Relaxed structures: MgO

Biaxial strain was applied to MgO in the (11-20) plane. Positive strain is tensile. The atoms and the rest of the lattice relaxed, so that the only stress is the imposed one.

MgO (P63/mmc), -0.8% biaxial strain in the (11-20) plane, relaxed in PBE (VASP):
{"group": "Cmcm", "cell": {"a": 3.548, "b": 6.043, "c": 4.197}, "sites": [["Mg", "4c", 0, 0.3322, 0.75], ["O", "4c", 0, 0.3318, 0.25]]}

MgO (P63/mmc), -1.6% biaxial strain in the (11-20) plane, relaxed in PBE (VASP):
{"group": "Cmcm", "cell": {"a": 3.58, "b": 5.994, "c": 4.163}, "sites": [["Mg", "4c", 0, 0.331, 0.75], ["O", "4c", 0, 0.3302, 0.25]]}

MgO (P63/mmc), -2.4% biaxial strain in the (11-20) plane, relaxed in PBE (VASP):
{"group": "Cmcm", "cell": {"a": 3.614, "b": 5.945, "c": 4.129}, "sites": [["Mg", "4c", 0, 0.3296, 0.75], ["O", "4c", 0, 0.3285, 0.25]]}

MgO (P63/mmc), -2.4% biaxial strain in the (11-20) plane, other dimensions held, relaxed in PBE (VASP):
{"group": "Cmcm", "cell": {"a": 3.517, "b": 5.945, "c": 4.129}, "sites": [["Mg", "4c", 0, 0.3316, 0.75], ["O", "4c", 0, 0.331, 0.25]]}
